Relaxed structures: GaBAs2

In GaBAs2, every As atom was replaced by N, P or Sb. Each began in the structure of GaBAs2, and the atoms and the lattice relaxed within its symmetry.

GaBAs2 (P-4m2), relaxed in PBEsol+D3(BJ) (GPAW):
{"group": "P-4m2", "cell": {"a": 3.623, "c": 5.341}, "sites": [["As", "2g", 0, 0.5, 0.7104], ["B", "1c", 0.5, 0.5, 0.5], ["Ga", "1a", 0, 0, 0]]}

GaBAs2 (P-4m2), relaxed in optB88-vdW (SIESTA):
{"group": "P-4m2", "cell": {"a": 3.726, "c": 5.454}, "sites": [["As", "2g", 0, 0.5, 0.7137], ["B", "1c", 0.5, 0.5, 0.5], ["Ga", "1a", 0, 0, 0]]}

GaBN2 (P-4m2), relaxed in optB88-vdW (SIESTA):
{"group": "P-4m2", "cell": {"a": 2.852, "c": 4.27}, "sites": [["B", "1c", 0.5, 0.5, 0.5], ["Ga", "1a", 0, 0, 0], ["N", "2g", 0, 0.5, 0.6989]]}

GaBP2 (P-4m2), relaxed in PBEsol+D3(BJ) (GPAW):
{"group": "P-4m2", "cell": {"a": 3.457, "c": 5.146}, "sites": [["B", "1c", 0.5, 0.5, 0.5], ["Ga", "1a", 0, 0, 0], ["P", "2g", 0, 0.5, 0.7059]]}

GaBP2 (P-4m2), relaxed in optB88-vdW (SIESTA):
{"group": "P-4m2", "cell": {"a": 3.539, "c": 5.216}, "sites": [["B", "1c", 0.5, 0.5, 0.5], ["Ga", "1a", 0, 0, 0], ["P", "2g", 0, 0.5, 0.7104]]}

GaBSb2 (P-4m2), relaxed in optB88-vdW (SIESTA):
{"group": "P-4m2", "cell": {"a": 4.061, "c": 5.905}, "sites": [["B", "1c", 0.5, 0.5, 0.5], ["Ga", "1a", 0, 0, 0], ["Sb", "2g", 0, 0.5, 0.7171]]}

GaBP2 (P-4m2), held on the lattice of GaBAs2, relaxed in r2SCAN (VASP):
{"group": "P-4m2", "cell": {"a": 3.661, "c": 5.363}, "sites": [["B", "1c", 0.5, 0.5, 0.5], ["Ga", "1a", 0, 0, 0], ["P", "2g", 0, 0.5, 0.7131]]}

GaBP2 (P-4m2), held on the lattice of GaBAs2, relaxed in optB88-vdW (SIESTA):
{"group": "P-4m2", "cell": {"a": 3.726, "c": 5.454}, "sites": [["B", "1c", 0.5, 0.5, 0.5], ["Ga", "1a", 0, 0, 0], ["P", "2g", 0, 0.5, 0.7124]]}
